Computed properties of Ti6SiGe5 (C2)

This crystal was derived from ZrSi (Cmcm) by replacing 83.3% of the Si by Ge in an ordered pattern, then replacing Zr by Ti.

Method
Structure relaxed by r2SCAN in the program VASP. Relaxed separately: PBEsol (VASP), the machine-learned potential SevenNet-l3i5 and GAM (VASP).

Computing times, on virtual CPUs of a shared Intel Xeon server
Method | k-points | One run
r2SCAN (VASP) | 7×5×5 | 3.7 min on 6 CPUs
PBEsol (VASP) | 7×5×5 | 2.5 min on 6 CPUs
GAM (VASP) | 7×5×5 | 3.2 min on 4 CPUs
SevenNet-l3i5 | n/a | 1.2 s on 1 CPU
One run is the wall time to compute the 12-atom cell from scratch, at fixed geometry with those k-points, plus any analysis of its bands, orbitals and charges, which differs between methods.

GAM is a nonseparable gradient functional of the Minnesota family, made for molecules, including those with transition metals. The density of states is a broadened average over interpolated bands, and can be 20% or more from the value at the Fermi level itself.

Structure
The crystal is monoclinic (C2). Its primitive cell in extended XYZ format, in Å:
12
Lattice="-3.6017 0 3.669 1.7996 -4.7772 3.6678 1.7996 4.7772 3.6678" pbc="T T T"
Ge -1.816 -0.897 4.581
Ge 0.014 3.88 4.59
Ge -1.808 0.864 6.433
Ge 1.805 0.864 6.406
Ge -0.001 -3.893 6.419
Si 1.799 -0.838 4.585
Ti -0.003 1.32 8.25
Ti 1.799 -3.376 4.585
Ti 0 1.32 4.589
Ti -1.824 3.43 6.388
Ti 0.021 -1.347 2.783
Ti -0.001 -1.329 6.419

Stability
At 0 K, SevenNet-l3i5 finds no imaginary vibration in a supercell of 24 atoms.

Properties
Method | Formation energy (eV/atom) | Volume per atom (Å³) | Bulk modulus (GPa) | Density of states within 0.4 eV of E_F (states/eV per atom)
r2SCAN | −0.654 | 15.78 | n/a | 0.49
PBEsol | −0.696 | 15.44 | n/a | 0.51
SevenNet-l3i5 | −0.641 | 15.99 | 127 | n/a
GAM | −0.578 | 15.26 | n/a | 0.45

It has no band gap in r2SCAN, and the states at the Fermi level are mainly Ti d.